V2W4C3N3 (P3m1)

V2W4C3N3 was derived from Nb2W4C3N3 (P3m1; itself made from WN by substitution) by replacing Nb by V.

The DFT code relaxed the cell in r2SCAN, with the DFT code's soft PAW datasets, plane waves to 500 eV, Gaussian smearing of 0.1 eV. A copy was also relaxed with PBEsol and the machine-learned potential PET-OMat-S.

Computing times, on virtual CPUs of a shared AMD EPYC server
Method | k-points | One run
r2SCAN | 12×12×2 | 54 s on 1 CPU
PBEsol | 12×12×2 | 26 s on 1 CPU
r2SCAN+D3(BJ)-ATM+SOC | 12×12×2 | 2.2 min on 1 CPU
PET-OMat-S | n/a | under 1 s on 1 CPU
PBEsol+DMFT (w2dynamics) | 16×16×2 | not given
One run is the wall time to compute the 12-atom cell from scratch, at fixed geometry with those k-points, plus any analysis of its bands, orbitals and charges, which differs between methods. DMFT's k-points and times are for primitive cells, which can have fewer atoms, and one run covers its bands and all the iterations of its loop.

The formation energy's elemental references include diamond-cubic C. The density of states is a broadened average over interpolated bands, and can be 20% or more from the value at the Fermi level itself.

Trigonal, P3m1 (No. 156), with a = 2.864 Å, c = 16.660 Å
C 1a (0, 0, 0.3372), 1a (0, 0, 0.6657), 1a (0, 0, 0.8310)
N 1a (0, 0, 0.0005), 1a (0, 0, 0.1671), 1a (0, 0, 0.4988)
V 1b (1/3, 2/3, 0.4184), 1b (1/3, 2/3, 0.7471)
W 1b (1/3, 2/3, 0.0837), 1b (1/3, 2/3, 0.2557), 1b (1/3, 2/3, 0.5835), 1b (1/3, 2/3, 0.9113)

At 0 K, PBEsol finds no imaginary vibration at the zone centre.

Property | r2SCAN | PBEsol | PET-OMat-S
Formation energy (eV/atom) | −0.459 | −0.492 | −0.416
Volume per atom (Å³) | 9.86 | 9.72 | 10.03
Bulk modulus (GPa) | 368 | 375 | 347
Density of states within 0.4 eV of E_F (states/eV per atom) | 0.28 | 0.31 | n/a
Shear modulus (GPa) | 249 | 250 | 208
Debye temperature from elasticity (K) | 677 | 676 | 622
Highest phonon at Γ (cm⁻¹) | n/a | 736 | 737

It has no band gap in r2SCAN, and the states at the Fermi level are mainly W d and V d. Dynamical mean-field theory (PBEsol+DMFT in w2dynamics; U = 5.8 eV and J = 0.64 eV on V d; a static U of 6 eV on N p) describes the paramagnet at 600 K. Such results depend on U and J, and some true Mott insulators stay metals. The paramagnet is a Fermi liquid. It has a mass enhancement of 1.1 and no large unscreened d moment.